Cubic MnPtNi6 from first principles

The starting structure is that of PtNi3 (Pm-3m), with 1/2 of the Pt replaced by Mn in one ordered arrangement.

The geometry is from PBEsol (VASP, 500 eV cutoff) under symmetry constraints. Values from the machine-learned potential SevenNet-0 follow a separate relaxation.

Computing times, on virtual CPUs of a shared server
Method | k-points | One run
PBEsol (VASP) | 10×10×10 | 2.8 min on 2 CPUs
SevenNet-0 | n/a | under 1 s on 1 CPU
One run is the wall time to compute the 8-atom cell from scratch, at fixed geometry with those k-points, plus any analysis of its bands, orbitals and charges, which differs between methods.

The density of states is a broadened average over interpolated bands, and can be 20% or more from the value at the Fermi level itself. The formation energy's elemental references include antiferromagnetic fcc Mn. Bulk MnPtNi6 was computed with parallel spins. At its relaxed geometry under PBEsol, one antiparallel start ends about 30 meV per magnetic atom higher, and no other order was tried. The k-mesh alone can make changes of about 3% in the density of states, so its trend here is hardly resolved.

The crystal is cubic, Fm-3m (No. 225), with a = 7.127 Å. Its sites are Mn 4b (0, 0, 1/2); Ni 24d (0, 1/4, 1/4); Pt 4a (0, 0, 0).

Property | Method and value
Formation energy (eV/atom) | PBEsol gives −0.075, SevenNet-0 gives −0.062
Spin moment per atom (μB) | PBEsol gives 0.94
Volume per atom (Å³) | PBEsol gives 11.31, SevenNet-0 gives 11.64
Bulk modulus (GPa) | SevenNet-0 gives 195
Density of states at E_F (states/eV per atom) | PBEsol gives 1.19

It has no band gap in PBEsol, and the states at the Fermi level are mainly Ni d.

At 0 K, SevenNet-0 finds no imaginary vibration in a supercell of 64 atoms.